Relaxed structures from a DFT study of Sb on As's site in InAs (F-43m)

They can include metastable forms and reference structures, such as a clean host or a free molecule. Learned potentials proposed many of the starting structures, and made any amorphous part.

A periodic cell (As26In27Sb), relaxed in r2SCAN+rVV10:
54
Lattice="9.1235 0 -9.1235 0 9.1235 -9.1235 9.1235 9.1235 0" pbc="T T T"
Sb 10.648 10.649 -16.727
As 13.706 13.705 -16.718
As 16.71 16.711 -16.721
As 10.64 7.589 -13.67
As 7.586 10.638 -13.668
As 13.705 10.652 -13.667
As 10.653 13.701 -13.671
As 16.729 13.688 -13.686
As 13.684 16.728 -13.686
In 6.084 6.087 -12.165
In 9.128 9.129 -12.159
In 12.166 12.168 -12.159
As 10.637 4.578 -10.663
As 4.578 10.639 -10.663
As 16.712 10.649 -10.661
As 10.647 16.709 -10.663
As 7.601 7.604 -10.646
As 13.687 7.6 -10.647
As 10.644 10.645 -10.642
As 7.602 13.686 -10.647
As 13.686 13.687 -10.644
In 6.082 3.043 -9.121
In 3.041 6.086 -9.121
In 9.127 6.092 -9.125
In 6.087 9.131 -9.122
In 12.169 9.125 -9.127
In 9.123 12.172 -9.124
As 7.588 4.58 -7.614
As 4.58 7.587 -7.609
As 10.643 7.606 -7.606
As 7.606 10.644 -7.604
As 13.682 10.643 -7.605
As 10.645 13.684 -7.604
In 6.08 0.007 -6.083
In 3.045 3.047 -6.08
In 0.006 6.085 -6.084
In 6.085 6.085 -6.084
In 12.164 6.092 -6.085
In 9.121 9.123 -6.081
In 6.09 12.167 -6.082
In 9.055 3.114 -6.013
In 3.115 9.063 -6.012
As 4.564 4.563 -4.564
As 7.602 7.599 -4.562
As 10.643 10.642 -4.567
In 3.039 0.006 -3.043
In 0.004 3.042 -3.045
In 6.084 3.047 -3.041
In 3.044 6.085 -3.043
In 9.126 6.083 -3.042
In 6.086 9.125 -3.04
In 3.115 3.119 -0.068
In 9.06 9.06 -0.064
In 6.087 6.088 -0.001

A periodic cell (As63In64Sb), relaxed in r2SCAN+rVV10:
128
Lattice="-12.1647 0 12.1647 0 12.1647 12.1647 -12.1647 12.1647 0" pbc="T T T"
In -3.043 3.038 0.004
In -9.127 9.122 0.004
In -3.044 0.004 3.039
In -6.083 3.043 3.043
In -9.122 6.082 3.043
In -3.054 6.096 3.042
In -12.161 9.122 3.039
In -6.07 9.112 3.042
In -0.074 3.116 3.116
In -9.048 12.092 3.117
As -4.562 4.563 4.563
As -7.602 7.604 4.563
As -10.647 10.622 4.586
As -13.708 13.682 4.586
In -9.122 3.043 6.082
In -3.054 3.042 6.095
In -6.084 6.082 6.082
In 0 6.096 6.095
In -15.206 9.124 6.083
In -9.123 9.112 6.096
In -3.041 9.125 6.082
In -12.162 12.168 6.086
In -6.069 12.165 6.096
In -9.126 15.204 6.086
As -7.602 4.563 7.603
As -10.65 7.603 7.603
As -4.562 7.603 7.603
As -13.685 10.645 7.603
As -7.601 10.644 7.604
As -16.726 13.68 7.604
As -10.644 13.686 7.607
As -13.686 16.728 7.603
In -9.127 0.004 9.121
In -12.161 3.038 9.122
In -6.071 3.042 9.112
In -15.206 6.083 9.124
In -9.123 6.096 9.111
In -3.04 6.083 9.125
In -18.247 9.124 9.124
In -12.167 9.125 9.125
In -6.082 9.125 9.125
In 0 9.111 9.111
In -15.205 12.164 9.125
In -9.122 12.164 9.125
In -3.054 12.165 9.111
In -12.166 15.208 9.125
In -6.083 15.209 9.125
In -9.121 18.246 9.125
As -10.647 4.586 10.621
As -13.685 7.602 10.644
As -7.601 7.604 10.644
As -16.727 10.645 10.645
As -10.644 10.644 10.644
As -4.561 10.644 10.644
As -19.745 13.682 10.622
As -13.685 13.685 10.644
As -7.603 13.686 10.644
As -16.726 16.728 10.644
As -10.644 16.727 10.644
As -13.685 19.768 10.644
In -9.049 3.117 12.092
In -0.073 12.091 12.092
In -12.162 6.086 12.168
In -6.069 6.096 12.165
In -15.205 9.125 12.163
In -9.122 9.125 12.164
In -3.054 9.112 12.165
In -18.244 12.169 12.168
In -12.165 12.165 12.165
In -6.084 12.164 12.164
In -15.205 15.208 12.164
In -9.123 15.207 12.165
In -12.166 18.247 12.164
In -6.083 18.247 12.162
As -13.708 4.586 13.683
As -16.726 7.604 13.679
As -10.644 7.607 13.686
As -19.744 10.622 13.682
As -13.685 10.644 13.685
As -7.603 10.644 13.686
Sb -22.807 13.685 13.686
As -16.722 13.686 13.686
As -10.644 13.686 13.686
As -4.566 13.686 13.686
As -13.685 16.727 13.686
As -7.602 16.727 13.685
As -19.743 16.751 13.689
As -16.726 19.768 13.693
As -10.644 19.763 13.686
As -13.708 22.786 13.689
In -9.126 6.086 15.204
In -12.166 9.125 15.208
In -6.083 9.125 15.209
In -15.205 12.164 15.207
In -9.124 12.165 15.206
In -18.244 15.204 15.204
In -12.165 15.207 15.207
In -15.204 18.246 15.209
As -13.686 7.604 16.728
As -16.726 10.644 16.728
As -10.644 10.644 16.727
As -13.685 13.686 16.727
As -7.603 13.685 16.727
As -16.727 16.726 16.726
As -10.645 16.727 16.727
As -19.767 19.767 16.727
As -13.684 19.769 16.726
As -16.725 22.81 16.726
As -19.743 13.689 16.751
As -22.805 16.75 16.75
In -9.121 9.125 18.247
In -12.166 12.164 18.247
In -6.083 12.163 18.247
In -15.204 15.209 18.246
In -18.247 18.248 18.248
In -12.167 18.247 18.246
As -13.686 10.644 19.768
As -16.726 13.693 19.768
As -10.644 13.686 19.764
As -19.768 16.726 19.767
As -13.684 16.726 19.769
As -22.802 19.768 19.768
As -16.726 19.768 19.768
As -19.768 22.81 19.769
As -13.708 13.688 22.786
As -16.724 16.726 22.81
As -19.769 19.769 22.81
As -22.805 22.786 22.786

A periodic cell (As26In27Sb), relaxed in HSE06:
54
Lattice="9.1235 0 -9.1235 0 9.1235 -9.1235 9.1235 9.1235 0" pbc="T T T"
Sb 10.648 10.649 -16.727
As 13.706 13.705 -16.718
As 16.71 16.711 -16.721
As 10.64 7.589 -13.67
As 7.586 10.638 -13.668
As 13.705 10.652 -13.667
As 10.653 13.701 -13.671
As 16.729 13.688 -13.686
As 13.684 16.728 -13.686
In 6.084 6.087 -12.165
In 9.128 9.129 -12.159
In 12.166 12.168 -12.159
As 10.637 4.578 -10.663
As 4.578 10.639 -10.663
As 16.712 10.649 -10.661
As 10.647 16.709 -10.663
As 7.601 7.604 -10.646
As 13.687 7.6 -10.647
As 10.644 10.645 -10.642
As 7.602 13.686 -10.647
As 13.686 13.687 -10.644
In 6.082 3.043 -9.121
In 3.041 6.086 -9.121
In 9.127 6.092 -9.125
In 6.087 9.131 -9.122
In 12.169 9.125 -9.127
In 9.123 12.172 -9.124
As 7.588 4.58 -7.614
As 4.58 7.587 -7.609
As 10.643 7.606 -7.606
As 7.606 10.644 -7.604
As 13.682 10.643 -7.605
As 10.645 13.684 -7.604
In 6.08 0.007 -6.083
In 3.045 3.047 -6.08
In 0.006 6.085 -6.084
In 6.085 6.085 -6.084
In 12.164 6.092 -6.085
In 9.121 9.123 -6.081
In 6.09 12.167 -6.082
In 9.055 3.114 -6.013
In 3.115 9.063 -6.012
As 4.564 4.563 -4.564
As 7.602 7.599 -4.562
As 10.643 10.642 -4.567
In 3.039 0.006 -3.043
In 0.004 3.042 -3.045
In 6.084 3.047 -3.041
In 3.044 6.085 -3.043
In 9.126 6.083 -3.042
In 6.086 9.125 -3.04
In 3.115 3.119 -0.068
In 9.06 9.06 -0.064
In 6.087 6.088 -0.001

A periodic cell (As26In27Sb), relaxed in DD-RSH-CAM:
54
Lattice="9.1235 0 -9.1235 0 9.1235 -9.1235 9.1235 9.1235 0" pbc="T T T"
Sb 10.648 10.649 -16.727
As 13.706 13.705 -16.718
As 16.71 16.711 -16.721
As 10.64 7.589 -13.67
As 7.586 10.638 -13.668
As 13.705 10.652 -13.667
As 10.653 13.701 -13.671
As 16.729 13.688 -13.686
As 13.684 16.728 -13.686
In 6.084 6.087 -12.165
In 9.128 9.129 -12.159
In 12.166 12.168 -12.159
As 10.637 4.578 -10.663
As 4.578 10.639 -10.663
As 16.712 10.649 -10.661
As 10.647 16.709 -10.663
As 7.601 7.604 -10.646
As 13.687 7.6 -10.647
As 10.644 10.645 -10.642
As 7.602 13.686 -10.647
As 13.686 13.687 -10.644
In 6.082 3.043 -9.121
In 3.041 6.086 -9.121
In 9.127 6.092 -9.125
In 6.087 9.131 -9.122
In 12.169 9.125 -9.127
In 9.123 12.172 -9.124
As 7.588 4.58 -7.614
As 4.58 7.587 -7.609
As 10.643 7.606 -7.606
As 7.606 10.644 -7.604
As 13.682 10.643 -7.605
As 10.645 13.684 -7.604
In 6.08 0.007 -6.083
In 3.045 3.047 -6.08
In 0.006 6.085 -6.084
In 6.085 6.085 -6.084
In 12.164 6.092 -6.085
In 9.121 9.123 -6.081
In 6.09 12.167 -6.082
In 9.055 3.114 -6.013
In 3.115 9.063 -6.012
As 4.564 4.563 -4.564
As 7.602 7.599 -4.562
As 10.643 10.642 -4.567
In 3.039 0.006 -3.043
In 0.004 3.042 -3.045
In 6.084 3.047 -3.041
In 3.044 6.085 -3.043
In 9.126 6.083 -3.042
In 6.086 9.125 -3.04
In 3.115 3.119 -0.068
In 9.06 9.06 -0.064
In 6.087 6.088 -0.001
